Computed properties of Zn2SnTe4 (P-42m)

Zn2SnTe4 was built from Zn2SnSe4 (P-42m) by replacing Se by Te.

Method
r2SCAN: meta-GGA DFT (our DFT code), gave the structure
HSE06: hybrid DFT (our DFT code), relaxed for itself
PBEsol: plane-wave DFT (our DFT code), relaxed for itself
HISS+SOC: hybrid DFT (our DFT code), relaxed for itself

Computing times, on virtual CPUs of a shared AMD EPYC server
Method | k-points | One run
r2SCAN (our DFT code) | 5×5×5 | 53 s on 1 CPU
PBEsol (our DFT code) | 5×5×5 | 29 s on 1 CPU
r2SCAN+D3(BJ)-ATM (our DFT code) | 5×5×5 | 31 s on 1 CPU
OFR2 (VASP) | 5×5×5 | not given
HSE06 (our DFT code) | 3×3×3 | 61 s on 1 CPU
HISS+SOC (our DFT code) | 3×3×3 | 2.3 min on 4 CPUs
One run is the wall time to compute the 7-atom cell from scratch, at fixed geometry with those k-points, plus any analysis of its bands, orbitals and charges, which differs between methods. Semilocal runs correct the energies, forces and stresses of HSE06 (our DFT code) and HISS+SOC (our DFT code) for a coarse k-mesh, and a single run's time leaves them out.

HISS is a doubly range-separated hybrid on PBE, with exact exchange only at middle range. The HSE06 k-mesh is coarse, which can put its gap about 0.1 eV off.

Structure
{"space_group": "P-42m (No. 111)", "abc_angstrom": [6.109, 6.109, 6.043], "angles": [90, 90, 90], "sites": [["Zn", "2e", 0, 0.5, 0], ["Te", "4n", 0.2266, 0.2266, 0.7443], ["Sn", "1b", 0.5, 0.5, 0.5]]}

Zn has 4 Te at 2.66 Å; Sn has 4 Te at 2.79 Å.

Properties
Property | Method and value
Band gap (eV) | r2SCAN gives 0.10, HSE06 gives 0.55, PBEsol gives 0.00, HISS+SOC gives 0.56
Formation energy (eV/atom) | r2SCAN gives −0.381, HSE06 gives −0.410, PBEsol gives −0.250
Volume per atom (Å³) | r2SCAN gives 32.22, HSE06 gives 32.39, PBEsol gives 30.85, HISS+SOC gives 31.89
Bulk modulus (GPa) | PBEsol gives 35
Harmonic-mean electron mass (m_e) | HSE06 gives 0.135, HISS+SOC gives 0.144
Harmonic-mean hole mass (m_e) | HSE06 gives 0.24, HISS+SOC gives 0.20
Shear modulus (GPa) | PBEsol gives 19
Debye temperature from elasticity (K) | PBEsol gives 191

The r2SCAN gap is so narrow that the bands may be crossed or inverted.

Stability
At 0 K, r2SCAN finds no imaginary vibration at the zone centre.